Computed properties of CaZn2O3 (P31m)

CaZn2O3 was derived from MgZn2O3 (P31m; itself made from ZnO by substitution) by replacing Mg by Ca.

Method
Our DFT code relaxed the cell in r2SCAN, with our DFT code's soft PAW datasets, plane waves to 500 eV, Gaussian smearing of 0.02 eV. That geometry also served for the hybrid HSE06 (VASP). A copy was also relaxed with PBEsol (our DFT code).

Computing times, on virtual CPUs of a shared AMD EPYC server
Method | k-points | One run
r2SCAN (our DFT code) | 6×6×5 | 70 s on 1 CPU
PBEsol (our DFT code) | 6×6×5 | 45 s on 1 CPU
CAM-B3LYP (VASP) | 3×3×3 | not given
HSE06 (VASP) | 3×3×3 | not given
HSE06+BSE (VASP) | 5×5×5 | not given
One run is the wall time to compute the 12-atom cell from scratch, at fixed geometry with those k-points, plus any analysis of its bands, orbitals and charges, which differs between methods. The time of a method with +BSE in its name includes its semilocal bands and screening, but not the run whose gap it borrows.

Structure
The crystal is trigonal (P31m). Its primitive cell in extended XYZ format, in Å:
12
Lattice="5.9302 0 0 -2.9651 5.1357 0 0 0 5.316" pbc="T T T"
O 0.901 1.561 4.603
O 0 3.424 2.23
O 4.128 0 4.603
O 2.965 1.712 2.23
O -2.064 3.575 4.603
O 0 0 1.976
Ca 0 3.424 5.259
Ca 2.965 1.712 5.259
Zn 0.958 1.659 2.659
Zn 4.014 0 2.659
Zn -2.007 3.476 2.659
Zn 0 0 5.286

Properties
Property | r2SCAN | HSE06 | PBEsol
Band gap (eV) | 1.97 | 3.16 | 1.49
Formation energy (eV/atom) | −2.058 | n/a | −1.904
Volume per atom (Å³) | 13.49 | n/a | 13.38
Mean static permittivity | n/a | n/a | 9.6
Bulk modulus (GPa) | n/a | n/a | 114

In r2SCAN the valence edge is mainly O p; the conduction edge is mainly Zn s and O s. CAM-B3LYP typically makes a semiconductor's gap 2.5 eV too wide. The hybrid CAM-B3LYP in the program VASP disagrees on the band gap, giving 6.22 eV. Excitons were added by the Bethe-Salpeter equation (HSE06+BSE, in VASP), on r2SCAN bands moved rigidly to the gap of HSE06. The equation's k-mesh and limited bands can put its refractive index 5% off, or 10% near the absorption edge. HSE06's gap is often 1 to 3 eV too narrow in a wide-gap crystal, and about 1 eV in a thin film, which puts the excitons too low by as much, and an index up to 15% too high. In HSE06+BSE, the mean refractive index at 589 nm is 2.14.

Stability
At 0 K, PBEsol finds it unstable, with imaginary vibration at the zone centre (down to 63i cm⁻¹), though PBEsol in the program GPAW finds no imaginary vibration at the zone centre.